Trigonal PbCdSnTe3 from first principles

The starting structure is that of PbTe (Fm-3m), with 1/3 of the Pb replaced by Sn and 1/3 of the Pb replaced by Cd in one ordered arrangement.

How was it computed?
We optimised the atoms and lattice with plane-wave r2SCAN in VASP, keeping the symmetry. For comparison we relaxed it with PBEsol (GPAW) and the machine-learned potential PET-MAD-S 1.6.

Computing times, on virtual CPUs of a shared Intel Xeon server
Method | k-points | One run
r2SCAN (VASP) | 9×9×3 | not given
r2SCAN (GPAW) | 9×9×3 | 97 s on 8 CPUs
PBEsol (GPAW) | 9×9×3 | 2.1 min on 2 CPUs
PET-MAD-S 1.6 | n/a | under 1 s on 1 CPU
One run is the wall time to compute the 6-atom cell from scratch, at fixed geometry with those k-points, plus any analysis of its bands, orbitals and charges, which differs between methods.

The density of states is a broadened average over interpolated bands, and can be 20% or more from the value at the Fermi level itself.

Where are the atoms?
Trigonal, P3m1 (No. 156), with a = 4.486 Å, c = 10.922 Å
Cd 1c (2/3, 1/3, 0.8315)
Sn 1a (0, 0, 0.5082)
Te 1a (0, 0, 0.9807), 1c (2/3, 1/3, 0.3403), 1b (1/3, 2/3, 0.6764)
Pb 1b (1/3, 2/3, 0.1630)

What does the calculation predict?
Property | r2SCAN | PBEsol | PET-MAD-S 1.6
Formation energy (eV/atom) | −0.384 | −0.295 | −0.405
Volume per atom (Å³) | 31.73 | 30.22 | 31.81
Bulk modulus (GPa) | n/a | 49 | 42
Density of states at E_F (states/eV per atom) | 0.02 | 0.11 | n/a
Shear modulus (GPa) | n/a | 20 | 17
Debye temperature from elasticity (K) | n/a | 174 | 161
Highest phonon at Γ (cm⁻¹) | n/a | 130 | 126

It has no band gap in r2SCAN.

What is known of its stability?
At 0 K, PBEsol finds no imaginary vibration at the zone centre.